Relaxed structures: Ag2InGaS4

In Ag2InGaS4, every Ag atom was replaced by Li, Na, K or Au. Each began in the structure of Ag2InGaS4, and the atoms and the lattice relaxed within its symmetry.

Ag2InGaS4 (I-4), relaxed in HSE06 (our DFT code):
{"group": "I-4", "cell": {"a": 5.839, "c": 10.92}, "sites": [["Ag", "2a", 0, 0, 0], ["Ag", "2d", 0, 0.5, 0.75], ["Ga", "2c", 0, 0.5, 0.25], ["In", "2b", 0, 0, 0.5], ["S", "8g", 0.2221, 0.2646, 0.3688]]}

Ag2InGaS4 (I-4), relaxed in optB88-vdW (CP2K):
{"group": "I-4", "cell": {"a": 5.888, "c": 11.015}, "sites": [["Ag", "2a", 0, 0, 0], ["Ag", "2d", 0, 0.5, 0.75], ["Ga", "2c", 0, 0.5, 0.25], ["In", "2b", 0, 0, 0.5], ["S", "8g", 0.227, 0.2652, 0.3684]]}

Li2InGaS4 (I-4), relaxed in optB88-vdW (CP2K):
{"group": "I-4", "cell": {"a": 5.65, "c": 10.909}, "sites": [["Ga", "2c", 0, 0.5, 0.25], ["In", "2b", 0, 0, 0.5], ["Li", "2a", 0, 0, 0], ["Li", "2d", 0, 0.5, 0.75], ["S", "8g", 0.2333, 0.7481, 0.1312]]}

Na2InGaS4 (I-4), relaxed in optB88-vdW (CP2K):
{"group": "I-4", "cell": {"a": 6.496, "c": 9.504}, "sites": [["Ga", "2c", 0, 0.5, 0.25], ["In", "2b", 0, 0, 0.5], ["Na", "2a", 0, 0, 0], ["Na", "2d", 0, 0.5, 0.75], ["S", "8g", 0.2034, 0.265, 0.369]]}

K2InGaS4 (I-4), relaxed in PBEsol (our DFT code):
{"group": "I-4", "cell": {"a": 7.029, "c": 8.593}, "sites": [["Ga", "2c", 0, 0.5, 0.25], ["In", "2b", 0, 0, 0.5], ["K", "2a", 0, 0, 0], ["K", "2d", 0, 0.5, 0.75], ["S", "8g", 0.1677, 0.2645, 0.371]]}

K2InGaS4 (I-4), relaxed in HSE06 (our DFT code):
{"group": "I-4", "cell": {"a": 7.026, "c": 8.946}, "sites": [["Ga", "2c", 0, 0.5, 0.25], ["In", "2b", 0, 0, 0.5], ["K", "2a", 0, 0, 0], ["K", "2d", 0, 0.5, 0.75], ["S", "8g", 0.1635, 0.2641, 0.3711]]}

K2InGaS4 (I-4), relaxed in optB88-vdW (CP2K):
{"group": "I-4", "cell": {"a": 7.147, "c": 8.501}, "sites": [["Ga", "2c", 0, 0.5, 0.25], ["In", "2b", 0, 0, 0.5], ["K", "2a", 0, 0, 0], ["K", "2d", 0, 0.5, 0.75], ["S", "8g", 0.1707, 0.2653, 0.3718]]}

Au2InGaS4 (I-4), unstable to distortion according to a learned potential, relaxed in PBEsol (our DFT code):
{"group": "I-4", "cell": {"a": 5.652, "c": 11.088}, "sites": [["Au", "2a", 0, 0, 0], ["Au", "2d", 0, 0.5, 0.75], ["Ga", "2c", 0, 0.5, 0.25], ["In", "2b", 0, 0, 0.5], ["S", "8g", 0.235, 0.7387, 0.1318]]}

Au2InGaS4 (I-4), unstable to distortion according to a learned potential, relaxed in HSE06 (our DFT code):
{"group": "I-4", "cell": {"a": 5.728, "c": 11.081}, "sites": [["Au", "2a", 0, 0, 0], ["Au", "2d", 0, 0.5, 0.75], ["Ga", "2c", 0, 0.5, 0.25], ["In", "2b", 0, 0, 0.5], ["S", "8g", 0.2305, 0.2646, 0.3685]]}

Au2InGaS4 (I-4), unstable to distortion according to a learned potential, relaxed in optB88-vdW (CP2K):
{"group": "I-4", "cell": {"a": 5.78, "c": 11.231}, "sites": [["Au", "2a", 0, 0, 0], ["Au", "2d", 0, 0.5, 0.75], ["Ga", "2c", 0, 0.5, 0.25], ["In", "2b", 0, 0, 0.5], ["S", "8g", 0.2347, 0.7361, 0.1318]]}

Au2InGaS4 (I-4), held on the lattice of Ag2InGaS4, relaxed in r2SCAN (our DFT code):
{"group": "I-4", "cell": {"a": 5.823, "c": 10.874}, "sites": [["Au", "2a", 0, 0, 0], ["Au", "2d", 0, 0.5, 0.75], ["Ga", "2c", 0, 0.5, 0.25], ["In", "2b", 0, 0, 0.5], ["S", "8g", 0.2312, 0.2656, 0.3683]]}

Au2InGaS4 (I-4), held on the lattice of Ag2InGaS4, relaxed in PBEsol (our DFT code):
{"group": "I-4", "cell": {"a": 5.722, "c": 10.934}, "sites": [["Au", "2a", 0, 0, 0], ["Au", "2d", 0, 0.5, 0.75], ["Ga", "2c", 0, 0.5, 0.25], ["In", "2b", 0, 0, 0.5], ["S", "8g", 0.235, 0.7382, 0.1317]]}

Au2InGaS4 (I-4), held on the lattice of Ag2InGaS4, relaxed in HSE06 (our DFT code):
{"group": "I-4", "cell": {"a": 5.839, "c": 10.92}, "sites": [["Au", "2a", 0, 0, 0], ["Au", "2d", 0, 0.5, 0.75], ["Ga", "2c", 0, 0.5, 0.25], ["In", "2b", 0, 0, 0.5], ["S", "8g", 0.2286, 0.2647, 0.3686]]}

Au2InGaS4 (I-4), held on the lattice of Ag2InGaS4, relaxed in optB88-vdW (CP2K):
{"group": "I-4", "cell": {"a": 5.887, "c": 11.019}, "sites": [["Au", "2a", 0, 0, 0], ["Au", "2d", 0, 0.5, 0.75], ["Ga", "2c", 0, 0.5, 0.25], ["In", "2b", 0, 0, 0.5], ["S", "8g", 0.2346, 0.7351, 0.1317]]}
